Relaxed structures: In6GaAs7

In In6GaAs7, one In atom in 18 (site 6 of 6) was replaced by Al, Sn or Pb. All runs used one cell of 42 atoms, in which the atoms and the lattice relaxed.

In6GaAs7 (Cm), relaxed in r2SCAN+rVV10+SOC:
{"group": "Cm", "cell": {"a": 7.377, "b": 4.258, "c": 24.492, "beta": 95.76}, "sites": [["As", "2a", 0.0001, 0, 0.0003], ["As", "2a", 0.0701, 0.5, 0.7102], ["As", "2a", 0.1451, 0, 0.4352], ["As", "2a", 0.2152, 0.5, 0.1453], ["As", "2a", 0.2851, 0, 0.8552], ["As", "2a", 0.3549, 0.5, 0.5646], ["As", "2a", 0.4301, 0, 0.2903], ["Ga", "2a", 0.1785, 0, 0.5357], ["In", "2a", 0.036, 0, 0.1081], ["In", "2a", 0.106, 0.5, 0.8179], ["In", "2a", 0.251, 0.5, 0.2532], ["In", "2a", 0.321, 0, 0.963], ["In", "2a", 0.3909, 0.5, 0.6728], ["In", "2a", 0.466, 0, 0.3982]]}

In6GaAs7 (started in Cm), relaxed in HSE03:
{"group": "R3m", "cell": {"a": 4.282, "c": 73.511}, "sites": [["As", "3a", 0, 0, 0.0001], ["As", "3a", 0, 0, 0.1448], ["As", "3a", 0, 0, 0.2851], ["As", "3a", 0, 0, 0.4299], ["As", "3a", 0, 0, 0.5702], ["As", "3a", 0, 0, 0.715], ["As", "3a", 0, 0, 0.8551], ["Ga", "3a", 0, 0, 0.1783], ["In", "3a", 0, 0, 0.036], ["In", "3a", 0, 0, 0.3211], ["In", "3a", 0, 0, 0.4659], ["In", "3a", 0, 0, 0.6062], ["In", "3a", 0, 0, 0.751], ["In", "3a", 0, 0, 0.8912]]}

Al substituting for In (site 6 of 6) in In6GaAs7 (Cm), 1 in 18, relaxed in r2SCAN:
42
Lattice="-0.0005 -7.3807 0.0001 -6.3927 -3.6908 0.0001 -2.1305 -1.2301 -24.3573" pbc="T T T"
As -6.393 -8.611 -24.345
As -2.131 -1.23 -24.345
As -4.262 -4.921 -24.187
In -6.393 -8.611 -21.719
Al -4.262 -4.921 -21.709
In -2.131 -1.23 -21.719
As -4.262 -7.259 -20.884
As -6.287 -3.752 -20.884
As -2.237 -3.752 -20.884
In -4.262 -7.358 -18.242
In -6.373 -3.702 -18.242
In -2.151 -3.702 -18.242
As -4.262 -9.824 -17.327
As -6.408 -6.16 -17.327
As -2.116 -6.16 -17.327
In -4.262 -9.836 -14.69
In -6.397 -6.153 -14.69
In -2.126 -6.154 -14.69
As -6.393 -8.611 -13.777
As -4.262 -4.921 -13.791
As -2.131 -1.231 -13.777
Ga -6.393 -8.611 -11.325
Ga -4.261 -4.92 -11.334
Ga -2.13 -1.231 -11.325
As -4.262 -7.38 -10.606
As -6.391 -3.691 -10.606
As -2.132 -3.691 -10.6
In -4.262 -7.38 -7.957
In -6.391 -3.691 -7.957
In -2.132 -3.691 -7.948
As -4.265 -9.839 -7.036
As -2.13 -6.154 -7.036
As -6.391 -6.15 -7.036
In -4.267 -9.838 -4.4
In -2.131 -6.157 -4.4
In -6.387 -6.148 -4.4
As -6.402 -8.606 -3.485
As -4.253 -4.916 -3.485
As -2.131 -1.241 -3.485
In -6.418 -8.597 -0.849
In -4.236 -4.906 -0.849
In -2.131 -1.259 -0.849

Al substituting for In (site 6 of 6) in In6GaAs7 (Cm), 1 in 18, relaxed in PBEsol (doubtful: it relaxed to a cell whose proportions differ from the given one's by over 8%):
42
Lattice="-0.0017 -7.3554 0.0002 -6.3736 -3.6792 0.0004 -2.1236 -1.2256 -24.3206" pbc="T T T"
As -6.374 -8.582 -24.305
As -2.124 -1.226 -24.306
As -4.249 -4.904 -24.157
In -6.374 -8.582 -21.684
Al -4.249 -4.904 -21.679
In -2.123 -1.226 -21.685
As -4.25 -7.239 -20.85
As -6.272 -3.737 -20.85
As -2.226 -3.736 -20.85
In -4.249 -7.333 -18.215
In -6.353 -3.69 -18.215
In -2.144 -3.689 -18.215
As -4.251 -9.79 -17.298
As -6.389 -6.14 -17.298
As -2.11 -6.139 -17.298
In -4.25 -9.802 -14.668
In -6.378 -6.133 -14.668
In -2.12 -6.133 -14.668
As -4.249 -4.904 -13.765
As -2.125 -1.227 -13.75
As -6.375 -8.582 -13.75
Ga -6.375 -8.582 -11.297
Ga -4.248 -4.903 -11.307
Ga -2.124 -1.227 -11.297
As -4.25 -7.355 -10.591
As -6.372 -3.68 -10.591
As -2.126 -3.679 -10.585
In -4.249 -7.354 -7.955
In -6.372 -3.679 -7.955
In -2.126 -3.678 -7.945
As -4.254 -9.806 -7.025
As -6.372 -6.13 -7.025
As -2.125 -6.134 -7.026
In -4.256 -9.804 -4.4
In -6.368 -6.127 -4.399
In -2.125 -6.136 -4.4
As -6.384 -8.578 -3.479
As -4.241 -4.9 -3.48
As -2.125 -1.237 -3.479
In -6.398 -8.569 -0.85
In -4.225 -4.89 -0.851
In -2.124 -1.254 -0.851

Al substituting for In (site 6 of 6) in In6GaAs7 (Cm), 1 in 18, relaxed in HSE06:
42
Lattice="-0.0001 -7.3804 0 -6.3918 -3.6903 -0.0001 -2.1308 -1.2302 -24.3979" pbc="T T T"
As -6.392 -8.611 -24.385
As -2.131 -1.23 -24.385
As -4.262 -4.921 -24.237
In -6.392 -8.611 -21.757
Al -4.262 -4.92 -21.752
In -2.131 -1.23 -21.757
As -4.262 -7.261 -20.92
As -6.288 -3.75 -20.92
As -2.235 -3.75 -20.92
In -4.262 -7.357 -18.277
In -6.372 -3.702 -18.277
In -2.151 -3.702 -18.276
As -4.262 -9.823 -17.361
As -6.407 -6.159 -17.361
As -2.116 -6.159 -17.361
In -4.262 -9.835 -14.722
In -6.396 -6.153 -14.722
In -2.126 -6.153 -14.722
As -6.392 -8.61 -13.808
As -4.261 -4.92 -13.821
As -2.131 -1.231 -13.808
Ga -4.261 -4.92 -11.356
Ga -6.393 -8.61 -11.347
Ga -2.131 -1.231 -11.347
As -4.261 -7.379 -10.611
As -6.391 -3.691 -10.611
As -2.132 -3.691 -10.606
In -4.261 -7.379 -7.961
In -6.391 -3.691 -7.961
In -2.132 -3.691 -7.953
As -4.264 -9.839 -7.043
As -2.13 -6.154 -7.043
As -6.39 -6.149 -7.043
In -4.266 -9.838 -4.403
In -2.13 -6.156 -4.403
In -6.387 -6.148 -4.403
As -6.401 -8.606 -3.489
As -4.253 -4.915 -3.49
As -2.131 -1.24 -3.489
In -4.238 -4.907 -0.85
In -6.415 -8.597 -0.85
In -2.131 -1.257 -0.85

Al substituting for In (site 6 of 6) in In6GaAs7 (Cm), 1 in 18, relaxed in HSE03:
42
Lattice="0 -7.3919 -0.0001 -6.4016 -3.696 -0.0001 -2.1342 -1.2322 -24.4297" pbc="T T T"
As -6.402 -8.624 -24.417
As -2.134 -1.232 -24.417
As -4.268 -4.928 -24.267
In -6.402 -8.624 -21.785
Al -4.268 -4.928 -21.78
In -2.134 -1.232 -21.785
As -4.268 -7.272 -20.948
As -6.298 -3.756 -20.948
As -2.239 -3.757 -20.948
In -4.268 -7.369 -18.301
In -6.382 -3.708 -18.301
In -2.155 -3.708 -18.3
As -4.268 -9.838 -17.384
As -6.417 -6.169 -17.384
As -2.119 -6.169 -17.384
In -4.268 -9.851 -14.741
In -6.406 -6.162 -14.741
In -2.129 -6.163 -14.741
As -6.402 -8.624 -13.826
As -4.268 -4.928 -13.839
As -2.134 -1.232 -13.826
Ga -6.402 -8.624 -11.362
Ga -4.267 -4.928 -11.371
Ga -2.134 -1.233 -11.362
As -4.268 -7.391 -10.625
As -6.401 -3.697 -10.625
As -2.135 -3.697 -10.62
In -4.268 -7.391 -7.972
In -6.401 -3.697 -7.972
In -2.135 -3.697 -7.964
As -4.27 -9.854 -7.052
As -6.4 -6.159 -7.052
As -2.133 -6.163 -7.052
In -4.273 -9.853 -4.409
In -6.397 -6.157 -4.409
In -2.134 -6.166 -4.409
As -6.41 -8.619 -3.494
As -4.259 -4.923 -3.494
As -2.134 -1.242 -3.494
In -6.425 -8.611 -0.851
In -4.244 -4.915 -0.851
In -2.134 -1.259 -0.851

Sn substituting for In (site 6 of 6) in In6GaAs7 (Cm), 1 in 18, relaxed in r2SCAN:
42
Lattice="0.0048 -7.4424 0.002 -6.4381 -3.717 0.0041 -2.1343 -1.2322 -24.442" pbc="T T T"
In -6.428 -8.675 -21.832
Sn -4.284 -4.955 -21.786
In -2.139 -1.235 -21.837
As -6.44 -11.143 -20.882
As -4.278 -7.454 -20.884
As -2.121 -3.706 -20.888
In -4.286 -7.432 -18.21
In -6.43 -3.718 -18.21
In -2.149 -3.722 -18.213
As -4.283 -9.915 -17.334
As -6.435 -6.197 -17.336
As -2.136 -6.2 -17.336
In -6.436 -6.197 -14.672
In -2.142 -6.2 -14.673
In -4.291 -2.477 -14.673
As -6.431 -8.677 -13.796
As -4.288 -4.958 -13.798
As -2.143 -1.237 -13.801
Ga -6.431 -8.676 -11.323
Ga -4.287 -4.957 -11.324
Ga -2.142 -1.237 -11.327
As -6.429 -11.155 -10.646
As -4.283 -7.438 -10.648
As -2.138 -3.716 -10.65
In -6.429 -11.156 -7.996
In -4.284 -7.437 -7.998
In -2.139 -3.717 -7.999
As -6.428 -6.193 -7.089
As -2.136 -6.198 -7.092
As -4.286 -2.474 -7.092
In -4.284 -9.916 -4.459
In -6.427 -6.193 -4.459
In -2.137 -6.2 -4.461
As -2.138 -1.24 -3.552
As -6.432 -8.671 -3.548
As -4.278 -4.952 -3.546
In -6.418 -8.683 -0.919
In -2.137 -8.665 -0.921
In -4.296 -4.962 -0.917
As -4.283 -7.437 -0.013
As -6.433 -3.713 -0.013
As -2.136 -3.715 -0.003

Sn substituting for In (site 6 of 6) in In6GaAs7 (Cm), 1 in 18, relaxed in PBEsol (doubtful: it relaxed to a cell whose proportions differ from the given one's by over 8%):
42
Lattice="0.0074 -7.4176 0.003 -6.4127 -3.7024 0.006 -2.1203 -1.2241 -24.3471" pbc="T T T"
In -2.127 -1.228 -21.755
In -6.397 -8.641 -21.749
Sn -4.262 -4.934 -21.703
As -6.407 -11.1 -20.797
As -4.254 -7.424 -20.8
As -2.106 -3.69 -20.805
In -4.263 -7.401 -18.138
In -6.398 -3.702 -18.138
In -2.138 -3.708 -18.141
As -4.258 -9.875 -17.263
As -6.406 -6.172 -17.265
As -2.119 -6.176 -17.266
In -6.408 -6.174 -14.613
In -2.129 -6.177 -14.614
In -4.271 -2.466 -14.614
As -6.401 -8.644 -13.739
As -4.268 -4.938 -13.743
As -2.131 -1.23 -13.745
Ga -6.402 -8.644 -11.27
Ga -4.266 -4.937 -11.273
Ga -2.131 -1.231 -11.276
As -6.398 -11.113 -10.604
As -4.261 -7.411 -10.607
As -2.125 -3.701 -10.609
In -4.264 -7.411 -7.966
In -6.407 -3.698 -7.966
In -2.129 -3.703 -7.966
As -4.26 -9.881 -7.062
As -6.4 -6.169 -7.061
As -2.124 -6.175 -7.065
In -4.265 -9.881 -4.44
In -6.4 -6.169 -4.44
In -2.127 -6.179 -4.443
As -6.404 -8.639 -3.534
As -4.259 -4.933 -3.532
As -2.128 -1.235 -3.54
In -6.391 -8.652 -0.914
In -2.126 -8.635 -0.917
In -4.278 -4.944 -0.912
As -4.263 -7.41 -0.015
As -6.406 -3.698 -0.015
As -2.125 -3.7 -0.007

Sn substituting for In (site 6 of 6) in In6GaAs7 (Cm), 1 in 18, relaxed in HSE06:
42
Lattice="-0.0021 -7.4316 -0.0009 -6.4391 -3.7176 -0.0018 -2.1514 -1.2421 -24.5251" pbc="T T T"
In -6.444 -8.675 -21.914
Sn -4.296 -4.957 -21.877
In -2.151 -1.241 -21.912
As -6.457 -11.147 -20.955
As -4.3 -7.447 -20.954
As -2.14 -3.712 -20.952
In -4.298 -7.427 -18.278
In -6.436 -3.723 -18.278
In -2.156 -3.722 -18.277
As -4.299 -9.909 -17.4
As -6.447 -6.199 -17.4
As -2.149 -6.198 -17.399
In -6.442 -6.196 -14.738
In -2.15 -6.195 -14.738
In -4.295 -2.48 -14.738
As -6.444 -8.674 -13.856
As -4.296 -4.957 -13.855
As -2.149 -1.241 -13.854
Ga -6.443 -8.674 -11.378
Ga -4.295 -4.957 -11.378
Ga -2.149 -1.241 -11.376
As -4.298 -7.435 -10.672
As -6.443 -3.72 -10.672
As -2.15 -3.718 -10.67
In -4.295 -7.433 -8.02
In -6.44 -3.718 -8.02
In -2.147 -3.717 -8.018
As -6.441 -6.195 -7.114
As -2.15 -6.195 -7.112
As -4.295 -2.479 -7.112
In -4.297 -9.909 -4.478
In -6.437 -6.193 -4.478
In -2.148 -6.196 -4.477
As -6.445 -8.671 -3.567
As -4.291 -4.954 -3.566
As -2.147 -1.243 -3.565
In -6.429 -8.68 -0.934
In -2.149 -8.657 -0.933
In -4.307 -4.963 -0.934
As -4.296 -7.433 -0.018
As -2.149 -3.718 -0.016
As -0.001 -0.001 -0.016

Pb substituting for In (site 6 of 6) in In6GaAs7 (Cm), 1 in 18, relaxed in r2SCAN:
42
Lattice="0.0009 -7.4438 0.0006 -6.4451 -3.7211 0.0012 -2.145 -1.2384 -24.5193" pbc="T T T"
In -6.443 -8.683 -21.906
Pb -4.295 -4.961 -21.853
In -2.147 -1.24 -21.907
As -6.534 -11.11 -20.91
As -4.294 -7.548 -20.911
As -2.055 -3.668 -20.913
In -6.455 -11.158 -18.25
In -4.296 -7.456 -18.251
In -2.137 -3.715 -18.252
As -6.434 -6.196 -17.369
As -2.158 -6.197 -17.37
As -4.296 -2.492 -17.37
In -6.442 -6.201 -14.711
In -2.151 -6.201 -14.711
In -4.297 -2.485 -14.711
As -6.444 -8.684 -13.836
As -4.297 -4.962 -13.825
As -2.148 -1.24 -13.837
Ga -6.443 -8.683 -11.365
Ga -4.295 -4.961 -11.357
Ga -2.147 -1.239 -11.366
As -6.444 -11.163 -10.676
As -4.294 -7.444 -10.677
As -2.145 -3.72 -10.681
In -6.443 -11.163 -8.027
In -4.294 -7.443 -8.028
In -2.146 -3.72 -8.032
As -6.443 -6.201 -7.124
As -2.146 -6.2 -7.125
As -4.294 -2.481 -7.125
In -6.444 -6.202 -4.491
In -2.146 -6.199 -4.492
In -4.292 -2.481 -4.492
As -6.439 -8.684 -3.585
As -2.144 -8.679 -3.586
As -4.297 -4.962 -3.584
In -6.424 -8.693 -0.953
In -2.145 -8.661 -0.953
In -4.312 -4.971 -0.952
As -2.144 -3.719 -0.1
As -4.294 -7.442 -0.02
As -6.443 -3.72 -0.02

Pb substituting for In (site 6 of 6) in In6GaAs7 (Cm), 1 in 18, relaxed in PBEsol (doubtful: it relaxed to a cell whose proportions differ from the given one's by over 8%):
42
Lattice="0.0019 -7.4177 0.001 -6.4211 -3.7072 0.002 -2.1345 -1.2323 -24.4228" pbc="T T T"
In -6.416 -8.65 -21.822
Pb -4.277 -4.942 -21.767
In -2.137 -1.234 -21.824
As -6.503 -11.071 -20.827
As -4.274 -7.516 -20.828
As -2.048 -3.655 -20.83
In -6.428 -11.118 -18.178
In -4.278 -7.427 -18.179
In -2.129 -3.702 -18.181
As -6.409 -6.173 -17.299
As -2.146 -6.174 -17.3
As -4.278 -2.481 -17.3
In -6.417 -6.178 -14.652
In -2.142 -6.178 -14.653
In -4.28 -2.476 -14.653
As -6.418 -8.652 -13.78
As -4.28 -4.944 -13.769
As -2.139 -1.235 -13.782
Ga -6.417 -8.651 -11.313
Ga -4.278 -4.943 -11.305
Ga -2.138 -1.234 -11.315
As -6.418 -11.122 -10.635
As -4.276 -7.417 -10.636
As -2.135 -3.705 -10.641
In -6.418 -11.123 -7.995
In -4.277 -7.417 -7.996
In -2.137 -3.707 -8.001
As -6.418 -6.178 -7.095
As -2.137 -6.178 -7.097
As -4.277 -2.471 -7.097
In -6.419 -6.179 -4.473
In -2.137 -6.177 -4.474
In -4.276 -2.472 -4.474
As -6.414 -8.651 -3.571
As -2.135 -8.649 -3.572
As -4.279 -4.943 -3.569
In -6.399 -8.661 -0.948
In -2.136 -8.631 -0.949
In -4.293 -4.951 -0.946
As -2.134 -3.705 -0.095
As -4.276 -7.415 -0.022
As -6.418 -3.705 -0.022

Pb substituting for In (site 6 of 6) in In6GaAs7 (Cm), 1 in 18, relaxed in r2SCAN+rVV10+SOC:
42
Lattice="0.001 -7.4083 0.0007 -6.4142 -3.7033 0.0014 -2.1341 -1.2321 -24.403" pbc="T T T"
In -6.411 -8.641 -21.803
In -2.136 -1.233 -21.805
Pb -4.274 -4.937 -21.748
As -6.498 -11.059 -20.811
As -4.272 -7.508 -20.812
As -2.048 -3.652 -20.814
In -6.422 -11.105 -18.164
In -4.274 -7.419 -18.165
In -2.127 -3.698 -18.167
As -6.403 -6.167 -17.287
As -2.146 -6.167 -17.287
As -4.275 -2.479 -17.287
In -6.411 -6.171 -14.641
In -2.141 -6.171 -14.641
In -4.276 -2.473 -14.641
As -6.413 -8.642 -13.77
As -4.276 -4.938 -13.759
As -2.138 -1.234 -13.771
Ga -6.412 -8.641 -11.308
Ga -4.275 -4.938 -11.3
Ga -2.137 -1.233 -11.309
As -6.413 -11.11 -10.628
As -4.274 -7.409 -10.629
As -2.134 -3.702 -10.633
In -6.413 -11.11 -7.991
In -4.274 -7.408 -7.991
In -2.135 -3.702 -7.996
As -6.412 -6.172 -7.09
As -2.136 -6.171 -7.091
As -4.273 -2.469 -7.091
In -6.414 -6.173 -4.47
In -2.136 -6.169 -4.471
In -4.272 -2.469 -4.471
As -6.408 -8.642 -3.567
As -2.134 -8.638 -3.568
As -4.276 -4.938 -3.566
In -6.393 -8.651 -0.947
In -2.135 -8.621 -0.947
In -4.29 -4.946 -0.945
As -2.133 -3.701 -0.092
As -4.273 -7.407 -0.02
As -6.412 -3.702 -0.02

Pb substituting for In (site 6 of 6) in In6GaAs7 (Cm), 1 in 18, relaxed in HSE06:
42
Lattice="0.0015 -7.4404 0.0006 -6.4414 -3.719 0.0013 -2.1435 -1.2376 -24.5684" pbc="T T T"
In -6.439 -8.677 -21.936
Pb -4.293 -4.959 -21.91
In -2.145 -1.24 -21.938
As -6.524 -11.106 -20.953
As -4.289 -7.539 -20.953
As -2.059 -3.669 -20.953
In -6.452 -11.15 -18.296
In -4.292 -7.455 -18.297
In -2.133 -3.712 -18.297
As -6.428 -6.192 -17.41
As -2.156 -6.192 -17.409
As -4.293 -2.492 -17.409
In -6.435 -6.196 -14.756
In -2.149 -6.197 -14.755
In -4.293 -2.483 -14.755
As -6.439 -8.678 -13.873
As -4.292 -4.959 -13.86
As -2.145 -1.239 -13.874
Ga -6.439 -8.679 -11.395
Ga -4.293 -4.959 -11.387
Ga -2.146 -1.238 -11.396
As -6.44 -11.158 -10.682
As -4.292 -7.44 -10.683
As -2.144 -3.718 -10.688
In -6.439 -11.158 -8.032
In -4.292 -7.44 -8.032
In -2.144 -3.718 -8.04
As -6.44 -6.199 -7.131
As -2.145 -6.196 -7.132
As -4.29 -2.48 -7.132
In -6.443 -6.2 -4.494
In -2.145 -6.194 -4.495
In -4.289 -2.481 -4.495
As -6.432 -8.681 -3.591
As -2.144 -8.672 -3.591
As -4.297 -4.961 -3.59
In -6.42 -8.69 -0.953
In -2.145 -8.657 -0.954
In -4.311 -4.97 -0.953
As -2.145 -3.719 -0.115
As -4.292 -7.439 -0.012
As -6.44 -3.718 -0.012
